Monoclinic HfZr2O from first principles

This crystal was modelled from Zr3O (R-3c) by replacing 33.3% of the Zr by Hf in an ordered pattern.

The geometry is from r2SCAN (VASP, 520 eV cutoff) under symmetry constraints. Values from PBEsol (VASP) and the machine-learned potential MACE-MPA-0 follow a separate relaxation.

Computing times, on virtual CPUs of a shared Intel Xeon server
Method | k-points | One run
r2SCAN (VASP) | 8×8×8 | not given
r2SCAN (GPAW) | 8×8×8 | 20 min on 8 CPUs
PBEsol (VASP) | 8×8×8 | not given
MACE-MPA-0 | n/a | under 1 s on 1 CPU
One run is the wall time to compute the 8-atom cell from scratch, at fixed geometry with those k-points, plus any analysis of its bands, orbitals and charges, which differs between methods.

The density of states is a broadened average over interpolated bands, and can be 20% or more from the value at the Fermi level itself.

The crystal is monoclinic (C2/c). Its primitive cell in fractional coordinates:
a, b, c = 6.085, 6.085, 6.115 Å; α, β, γ = 54.71°, 54.71°, 55.39°
O 0.5 0.5 0.5
O 0 0 0
Hf 0.0954 0.4046 0.75
Hf 0.9046 0.5954 0.25
Zr 0.7522 0.0882 0.4117
Zr 0.2478 0.9118 0.5883
Zr 0.4118 0.7478 0.0883
Zr 0.5882 0.2522 0.9117

Formation energy (eV/atom): r2SCAN gives −1.536, PBEsol gives −1.484, MACE-MPA-0 gives −1.434
Volume per atom (Å³): r2SCAN gives 17.65, PBEsol gives 17.18, MACE-MPA-0 gives 17.98
Bulk modulus (GPa): MACE-MPA-0 gives 147
Density of states within 0.4 eV of E_F (states/eV per atom): r2SCAN gives 0.48, PBEsol gives 0.56

It has no band gap in r2SCAN, and the states at the Fermi level are mainly Zr d and Hf d.

At 0 K, MACE-MPA-0 finds no imaginary vibration in a supercell of 64 atoms. Its r2SCAN energy of mixing from Zr3O and Hf3O in the R-3c structure is +4 meV/atom.